Relaxed structures: Hf2Zr2SnS10

One point defect at a time was put into Hf2Zr2SnS10: S vacancy (next to 2 Hf and 1 Zr); Sn-on-Zr antisite. The perfect cell has 30 atoms. Its lattice was held, and the atoms relaxed.

Hf2Zr2SnS10 (P-1), relaxed in r2SCAN+D3(BJ):
{"group": "P-1", "cell": {"a": 3.648, "b": 5.89, "c": 15.983, "alpha": 90.58, "beta": 96.55, "gamma": 90.0}, "sites": [["Hf", "2i", 0.2012, 0.9977, 0.4008], ["S", "2i", 0.0654, 0.7353, 0.1323], ["S", "2i", 0.1321, 0.2265, 0.2674], ["S", "2i", 0.2664, 0.7585, 0.534], ["S", "2i", 0.3308, 0.2556, 0.6619], ["S", "2i", 0.4647, 0.7633, 0.93], ["Sn", "1a", 0, 0, 0], ["Zr", "2i", 0.3991, 0.0302, 0.7971]]}

Hf2Zr2SnS10 (P-1), relaxed in rVV10:
{"group": "P-1", "cell": {"a": 3.69, "b": 5.857, "c": 16.193, "alpha": 90.79, "beta": 96.54, "gamma": 90.0}, "sites": [["Hf", "2i", 0.1993, 0.9983, 0.4009], ["S", "2i", 0.0677, 0.7256, 0.1336], ["S", "2i", 0.1357, 0.2262, 0.2675], ["S", "2i", 0.2677, 0.7543, 0.5339], ["S", "2i", 0.3306, 0.2622, 0.661], ["S", "2i", 0.4641, 0.7601, 0.9276], ["Sn", "1a", 0, 0, 0], ["Zr", "2i", 0.3971, 0.0385, 0.7959]]}

A neutral S vacancy (next to 2 Hf and 1 Zr) in Hf2Zr2SnS10 (P-1), 30-atom cell, relaxed in r2SCAN+D3(BJ):
29
Lattice="0.0299 -3.6476 5.8894 -0.0299 -3.6476 -5.8894 15.8781 1.8238 0.0808" pbc="T T T"
Sn 15.782 -1.852 -5.734
S 2.279 -3.593 -4.447
S 11.462 -1.829 -4.266
S 7.557 -1.823 -1.639
S 0.999 -5.461 -1.542
S 7.42 -5.489 -1.436
S 4.352 -3.714 -1.424
S 1.138 -1.842 -1.41
S 10.518 -3.631 -1.328
S 13.622 -1.819 -1.289
S 10.511 -0.02 -1.328
Hf 6.52 -3.498 -0.271
Zr 2.934 -5.455 -0.187
Hf 6.524 -0.172 -0.237
Zr 3.205 -1.807 -0.008
Hf 9.569 -5.473 0.081
Zr 12.674 -3.663 0.178
Hf 9.66 -1.831 0.152
Sn 15.794 -1.793 0.15
Zr 12.659 0.013 0.18
S 5.484 -1.851 1.299
S 2.295 -3.677 1.443
S 8.332 -3.661 1.423
S 8.341 0.017 1.437
S 14.73 -3.636 1.624
S 11.524 -1.833 1.671
S 14.704 -0.003 1.653
S 4.394 -3.546 4.493
S 13.65 -1.833 4.592

A neutral S vacancy (next to 2 Hf and 1 Zr) in Hf2Zr2SnS10 (P-1), 30-atom cell, relaxed in rVV10:
29
Lattice="0.0412 -3.6899 5.8565 -0.0412 -3.6899 -5.8565 16.0874 1.8449 0.1098" pbc="T T T"
Sn 15.985 -1.874 -5.653
S 2.358 -3.631 -4.363
S 11.593 -1.849 -4.213
S 7.65 -1.844 -1.655
S 1.062 -5.523 -1.568
S 7.515 -5.549 -1.446
S 4.414 -3.76 -1.42
S 1.203 -1.863 -1.439
S 10.644 -3.669 -1.328
S 13.765 -1.841 -1.297
S 10.638 -0.024 -1.329
Hf 6.603 -3.536 -0.269
Zr 2.996 -5.519 -0.165
Hf 6.604 -0.171 -0.243
Zr 3.254 -1.832 0.032
Hf 9.688 -5.536 0.094
Zr 12.842 -3.708 0.185
Hf 9.782 -1.851 0.176
Sn 16.002 -1.814 0.183
Zr 12.826 0.016 0.187
S 5.571 -1.866 1.324
S 8.436 -3.707 1.448
S 2.384 -3.727 1.494
S 8.441 0.02 1.458
S 14.869 -3.673 1.702
S 11.666 -1.854 1.696
S 14.843 -0.01 1.727
S 4.462 -3.593 4.457
S 13.803 -1.854 4.553

A neutral Sn-on-Zr antisite in Hf2Zr2SnS10 (P-1), 30-atom cell, relaxed in r2SCAN+D3(BJ):
30
Lattice="0.0299 -3.6476 5.8894 -0.0299 -3.6476 -5.8894 15.8781 1.8238 0.0808" pbc="T T T"
S 2.067 -3.651 -4.369
S 11.589 -1.845 -4.425
S 13.755 -1.843 -1.462
S 1.101 -5.474 -1.442
S 7.407 -5.471 -1.387
S 10.542 -3.648 -1.394
S 1.109 -1.824 -1.435
S 7.407 -1.82 -1.388
S 10.542 0.001 -1.424
S 4.252 -3.654 -1.345
Sn 12.705 0.003 -0.069
Hf 9.505 -5.472 0.048
Hf 6.359 -3.644 0.037
Hf 9.506 -1.828 0.048
Sn 15.864 -1.834 0.015
Hf 6.361 0.001 0.042
Zr 12.638 -3.645 0.056
Zr 3.21 -1.824 0.143
Zr 3.219 -5.472 0.156
S 5.361 -5.47 1.514
S 2.095 -3.647 1.518
S 8.471 -3.647 1.476
S 14.825 -3.649 1.485
S 5.36 -1.825 1.509
S 11.619 -1.792 1.463
S 8.469 -0.002 1.475
S 14.783 -0.002 1.451
S 13.785 -1.801 4.429
S 4.28 -3.648 4.546
Sn 15.895 -1.817 5.907

A neutral Sn-on-Zr antisite in Hf2Zr2SnS10 (P-1), 30-atom cell, relaxed in rVV10:
30
Lattice="0.0412 -3.6899 5.8565 -0.0412 -3.6899 -5.8565 16.0874 1.8449 0.1098" pbc="T T T"
S 11.717 -1.862 -4.364
S 2.11 -3.692 -4.289
S 1.166 -5.539 -1.462
S 13.924 -1.9 -1.494
S 1.167 -1.845 -1.452
S 7.501 -5.534 -1.39
S 10.673 -3.69 -1.392
S 7.501 -1.841 -1.391
S 10.645 0.001 -1.442
S 4.307 -3.696 -1.328
Sn 12.873 0.002 -0.116
Hf 6.437 -3.685 0.046
Sn 16.068 -1.86 0.015
Hf 9.616 -5.535 0.067
Zr 12.766 -3.687 0.098
Hf 9.616 -1.852 0.068
Hf 6.44 0.001 0.055
Zr 3.281 -5.535 0.214
Zr 3.268 -1.844 0.2
S 8.575 -3.69 1.51
S 15.002 -3.692 1.524
S 11.76 -1.813 1.49
S 8.582 -0.002 1.511
S 14.968 -0.004 1.487
S 5.451 -5.533 1.557
S 2.15 -3.691 1.567
S 5.448 -1.846 1.552
S 13.966 -1.787 4.365
S 4.35 -3.692 4.531
Sn 16.11 -1.834 5.876
